Orthorhombic Pb5C3Ge2 from first principles

This crystal was modelled from Si5C3Ge2 (Imm2; itself made from SiC by substitution) by replacing Si by Pb.

The geometry is from PBE (VASP, 520 eV cutoff) under symmetry constraints. Values from the machine-learned potential PET-OMat-S and r2SCAN (VASP) follow a separate relaxation.

Computing times, on virtual CPUs of a shared server
Method | k-points | Work | Runs | Total CPU time
PBE (VASP) | 8×8×8 or 9×9×9 | 3 cells of 10 atoms, relaxed | 15 | 3.2 h
r2SCAN (VASP) | 8×8×8 or 9×9×9 | 3 cells of 10 atoms, relaxed | 16 | 4 h
PET-OMat-S | n/a | 3 cells of 10 atoms, relaxed, some with phonons and elastic constants | 214 | 2.2 min
This crystal was computed as one of a series. A total includes any relaxation, mostly from another method's geometry, and further runs for band edges, spin states, other properties or references, whose cells and meshes can differ.

The formation energy's elemental references include diamond-cubic C. The density of states is a broadened average over interpolated bands, and can be 20% or more from the value at the Fermi level itself.

The crystal is orthorhombic (Imm2). Its primitive cell in POSCAR format:
Pb5C3Ge2
1.0
0 3.9973 0
5.7671 0 0
2.8835 -1.9987 -10.4881
C Pb Ge
3 5 2
Direct
0.0843 0.9179 0.1686
0.5 0.5081 0
0.9157 0.0865 0.8314
0.1804 0.0173 0.3609
0.5858 0.6868 0.1716
0 0.2747 0
0.4142 0.8584 0.8284
0.8196 0.3782 0.6391
0.6979 0.3131 0.3957
0.3021 0.7088 0.6043

Method | Formation energy (eV/atom) | Volume per atom (Å³) | Bulk modulus (GPa) | Density of states at E_F (states/eV per atom)
PBE | 1.044 | 24.18 | n/a | 0.17
PET-OMat-S | 1.048 | 24.16 | 54 | n/a
r2SCAN | n/a | 23.66 | n/a | 0.12

It has no band gap in PBE, and the states at the Fermi level are mainly Ge p, Pb p and C p. Local-orbital LDA in the program CP2K disagrees on the volume per atom, giving 21.30 Å³.

At 0 K, PET-OMat-S finds no imaginary vibration in a supercell of 80 atoms. In PBE it is unstable against its elements.